Relaxed structures: GaTaO4

One point defect at a time was put into GaTaO4: Ga vacancy; Ta vacancy; O interstitial. The perfect cell has 24 atoms. Its lattice was held, and the atoms relaxed.

GaTaO4 (Pnc2), relaxed in r2SCAN:
{"group": "Pnc2", "cell": {"a": 4.935, "b": 4.637, "c": 5.575}, "sites": [["Ga", "2a", 0, 0, 0.4987], ["O", "4c", 0.1776, 0.7294, 0.2782], ["O", "4c", 0.3289, 0.2246, 0.5548], ["Ta", "2b", 0.5, 0, 0.8535]]}

GaTaO4 (Pnc2), relaxed in r2SCAN+D3(BJ)-ATM:
{"group": "Pnc2", "cell": {"a": 4.927, "b": 4.632, "c": 5.563}, "sites": [["Ga", "2a", 0, 0, 0.4983], ["O", "4c", 0.1778, 0.7299, 0.2777], ["O", "4c", 0.3285, 0.2245, 0.5553], ["Ta", "2b", 0.5, 0, 0.854]]}

A neutral Ga vacancy in GaTaO4 (Pnc2), 24-atom cell, spin-polarized, relaxed in r2SCAN:
23
Lattice="-4.9354 4.6368 0 4.9354 4.6368 0 0 -4.6368 -5.5755" pbc="T T T"
O 1.642 -1.071 -5.316
O -1.654 1.061 -5.31
O -3.119 -1.087 -5.215
O 3.108 1.074 -5.226
O -0.761 -0.905 -3.971
O 0.752 0.901 -3.969
O -4.117 1.21 -3.934
O -0.828 3.419 -3.93
Ta 2.698 -0.074 -3.726
Ta -2.705 0.07 -3.719
Ga 0.03 -2.194 -2.79
Ga -0.036 2.191 -2.781
O -1.686 1.197 -2.48
O 3.282 1.254 -2.495
O -3.256 3.432 -2.484
O 1.642 3.38 -2.489
O 0.849 1.246 -1.303
O 4.101 3.361 -1.291
O -0.765 3.287 -1.177
O 0.751 5.985 -1.178
Ta -2.47 2.321 -0.871
Ta 2.471 2.317 -0.871
Ga -0.006 4.634 -0.023

A neutral Ga vacancy in GaTaO4 (Pnc2), 24-atom cell, spin-polarized, relaxed in r2SCAN+D3(BJ)-ATM:
23
Lattice="-4.9269 4.6316 0 4.9269 4.6316 0 0 -4.6316 -5.5628" pbc="T T T"
O 1.637 -1.067 -5.301
O -1.649 1.058 -5.295
O -3.122 -1.087 -5.202
O 3.11 1.074 -5.214
O -0.763 -0.905 -3.962
O 0.753 0.901 -3.958
O -4.112 1.212 -3.934
O -0.824 3.411 -3.929
Ta 2.697 -0.074 -3.718
Ta -2.703 0.07 -3.71
Ga 0.028 -2.191 -2.785
Ga -0.035 2.189 -2.772
O -1.682 1.194 -2.473
O 3.279 1.255 -2.488
O -3.251 3.428 -2.479
O 1.636 3.375 -2.479
O 0.851 1.234 -1.299
O 4.094 3.362 -1.285
O -0.766 3.287 -1.178
O 0.75 5.976 -1.179
Ta -2.466 2.321 -0.869
Ta 2.468 2.315 -0.865
Ga -0.006 4.628 -0.023

A neutral Ta vacancy in GaTaO4 (Pnc2), 24-atom cell, spin-polarized, relaxed in r2SCAN:
23
Lattice="-4.9354 4.6368 0 4.9354 4.6368 0 0 -4.6368 -5.5755" pbc="T T T"
Ga -0.056 0.06 -5.534
Ga 0.056 4.577 -5.534
O -3.369 -1.151 -5.336
O 1.611 -1.02 -5.261
O 3.325 1.02 -5.261
O -1.567 1.151 -5.336
O -0.764 -1.199 -4.079
O -4.171 1.199 -4.079
O 0.846 1.024 -4.008
O -0.846 3.612 -4.008
Ta 2.468 0 -3.627
Ga 0 2.318 -2.861
Ga 0 6.955 -2.653
O -1.549 1.251 -2.477
O 3.224 1.332 -2.503
O -3.224 3.305 -2.503
O 1.549 3.386 -2.477
O 4.061 3.411 -1.256
O 0.874 5.863 -1.256
O 0.836 1.216 -1.19
O -0.836 3.421 -1.19
Ta -2.415 2.342 -0.808
Ta 2.415 2.295 -0.808

A neutral Ta vacancy in GaTaO4 (Pnc2), 24-atom cell, spin-polarized, relaxed in PBEsol:
23
Lattice="-4.9401 4.6416 0 4.9401 4.6416 0 0 -4.6416 -5.5651" pbc="T T T"
Ga -0.073 0.062 -5.513
Ga 0.073 4.579 -5.513
O -3.371 -1.174 -5.337
O -1.569 1.174 -5.337
O 1.619 -1.005 -5.228
O 3.321 1.005 -5.228
O -0.743 -1.207 -4.096
O -4.198 1.207 -4.096
O 0.844 1.015 -3.994
O -0.844 3.626 -3.994
Ta 2.47 0 -3.603
Ga 0 2.321 -2.848
Ga 0 6.962 -2.675
O -1.568 1.302 -2.468
O 3.229 1.343 -2.491
O -3.229 3.299 -2.491
O 1.568 3.34 -2.468
O 4.063 3.438 -1.266
O 0.877 5.845 -1.266
O 0.848 1.212 -1.186
O -0.848 3.43 -1.186
Ta -2.407 2.306 -0.81
Ta 2.407 2.335 -0.81

A neutral Ta vacancy in GaTaO4 (Pnc2), 24-atom cell, spin-polarized, relaxed in r2SCAN+D3(BJ)-ATM:
23
Lattice="-4.9269 4.6316 0 4.9269 4.6316 0 0 -4.6316 -5.5628" pbc="T T T"
Ga -0.057 0.06 -5.521
Ga 0.057 4.572 -5.521
O -3.36 -1.148 -5.317
O -1.567 1.148 -5.317
O 1.604 -1.019 -5.248
O 3.323 1.019 -5.248
O -0.769 -1.2 -4.073
O -4.158 1.2 -4.073
O 0.846 1.027 -4.002
O -0.846 3.605 -4.002
Ta 2.463 0 -3.616
Ga 0 2.316 -2.853
Ga 0 6.947 -2.65
O -1.548 1.243 -2.473
O 3.222 1.33 -2.495
O -3.222 3.301 -2.495
O 1.548 3.388 -2.473
O 4.054 3.408 -1.254
O 0.872 5.855 -1.254
O 0.834 1.214 -1.194
O -0.834 3.418 -1.194
Ta -2.412 2.338 -0.804
Ta 2.412 2.293 -0.804

A neutral O interstitial in GaTaO4 (Pnc2), 24-atom cell, relaxed in r2SCAN:
25
Lattice="-4.9354 4.6368 0 4.9354 4.6368 0 0 -4.6368 -5.5755" pbc="T T T"
Ga 0.162 0.056 -5.545
O -3.489 -0.993 -5.297
O 3.358 0.873 -5.299
O 1.734 -1.118 -5.209
O -1.586 0.964 -5.19
O -1.685 -1.585 -4.277
O 0.998 1.053 -4
O -0.425 -1.064 -3.898
O -4.064 1.075 -3.924
O -0.825 3.486 -3.936
Ta 2.59 -0.068 -3.559
Ta -2.557 0.056 -3.541
Ga 0.061 2.245 -2.781
Ga 0.152 6.859 -2.558
O -1.574 1.255 -2.405
O -3.18 3.359 -2.352
O 1.61 3.377 -2.369
O -1.534 5.835 -2.401
O 4.069 3.292 -1.258
O 0.897 1.228 -1.236
O 1.005 5.879 -1.152
O -0.765 3.387 -1.101
Ta 2.486 2.241 -0.787
Ta -2.328 2.408 -0.642
Ga -0.045 -0.049 -0.153

A neutral O interstitial in GaTaO4 (Pnc2), 24-atom cell, relaxed in PBEsol:
25
Lattice="-4.9401 4.6416 0 4.9401 4.6416 0 0 -4.6416 -5.5651" pbc="T T T"
Ga 0.164 0.057 -5.542
O -3.485 -0.996 -5.278
O 3.352 0.873 -5.285
O 1.736 -1.12 -5.191
O -1.587 0.961 -5.178
O -1.686 -1.588 -4.275
O 0.999 1.053 -3.994
O -0.433 -1.056 -3.891
O -4.071 1.071 -3.929
O -0.828 3.495 -3.934
Ta 2.587 -0.065 -3.551
Ta -2.557 0.053 -3.538
Ga 0.059 2.251 -2.775
Ga 0.154 6.864 -2.556
O 3.403 1.204 -2.394
O -1.581 1.263 -2.396
O 1.618 3.378 -2.36
O -3.181 3.363 -2.342
O 4.07 3.294 -1.254
O 0.901 1.227 -1.235
O 1.015 5.882 -1.156
O -0.762 3.389 -1.106
Ta 2.489 2.242 -0.784
Ta -2.328 2.408 -0.646
Ga -0.046 -0.051 -0.14

A neutral O interstitial in GaTaO4 (Pnc2), 24-atom cell, relaxed in r2SCAN+D3(BJ)-ATM:
25
Lattice="-4.9269 4.6316 0 4.9269 4.6316 0 0 -4.6316 -5.5628" pbc="T T T"
Ga 0.161 0.056 -5.535
O -3.483 -0.994 -5.282
O 3.351 0.87 -5.286
O 1.728 -1.117 -5.195
O -1.58 0.961 -5.177
O -1.68 -1.586 -4.264
O 0.997 1.056 -3.994
O -0.423 -1.057 -3.887
O -4.058 1.076 -3.922
O -0.824 3.481 -3.931
Ta 2.584 -0.067 -3.549
Ta -2.554 0.055 -3.531
Ga 0.06 2.244 -2.776
Ga 0.151 6.852 -2.555
O -1.571 1.255 -2.398
O 1.605 3.373 -2.361
O -1.528 5.828 -2.393
O -3.176 3.355 -2.345
O 4.061 3.29 -1.256
O 0.897 1.224 -1.236
O 1.004 5.87 -1.154
O -0.762 3.383 -1.101
Ta 2.482 2.238 -0.783
Ta -2.325 2.404 -0.641
Ga -0.045 -0.049 -0.151
